Cubic AlPb2BiO6 from first principles

AlPb2BiO6 was derived from ScPb2SbO6 (Fm-3m; itself made from ScPb2TaO6 by substitution) by replacing Sb by Bi, then replacing Sc by In, then replacing In by Al.

How was it computed?
VASP relaxed the cell in PBE, with PBE PAW potentials (O, Al, Pb_d, Bi_d), a 520 eV cutoff, Gaussian smearing of 0.02 eV. That geometry also served for the hybrid HSEsol (VASP). A copy was also relaxed with the machine-learned potential SevenNet-l3i5.

Computing times, on virtual CPUs of a shared server
Method | k-points | One run
PBE (VASP) | 6×6×6 | 70 s on 1 CPU
LAK (VASP) | 6×6×6 | 3 min on 1 CPU
HSEsol (VASP) | 3×3×3 | 6.9 min on 2 CPUs
SevenNet-l3i5 | n/a | under 1 s on 1 CPU
One run is the wall time to compute the 10-atom cell from scratch, at fixed geometry with those k-points, plus any analysis of its bands, orbitals and charges, which differs between methods.

A machine-learned potential finds that this structure, once disturbed, distorts and gains at least 24 meV per atom. Spin-orbit coupling is left out of the properties listed below, though the crystal holds Bi and Pb.

Where are the atoms?
The crystal is cubic (Fm-3m). Its primitive cell in POSCAR format:
AlPb2BiO6
1.0
-2.8611 1.6519 4.6722
0 -3.3038 4.6722
2.8611 1.6519 4.6722
O Al Bi Pb
6 1 1 2
Direct
0.2387 0.2387 0.7613
0.7613 0.7613 0.2387
0.7613 0.2387 0.7613
0.2387 0.7613 0.2387
0.2387 0.7613 0.7613
0.7613 0.2387 0.2387
0 0 0
0.5 0.5 0.5
0.25 0.25 0.25
0.75 0.75 0.75

What is known of its stability?
At 0 K, PBE finds it unstable, with imaginary vibration at the zone centre (down to 157i cm⁻¹).

What does the calculation predict?
Property | PBE | HSEsol | SevenNet-l3i5
Band gap (eV) | 0.00 | 1.04 | n/a
Formation energy (eV/atom) | −1.392 | n/a | −1.386
Volume per atom (Å³) | 13.25 | n/a | 13.28
Highest TO phonon at Γ (cm⁻¹) | 681 | n/a | 685

It has no band gap in PBE.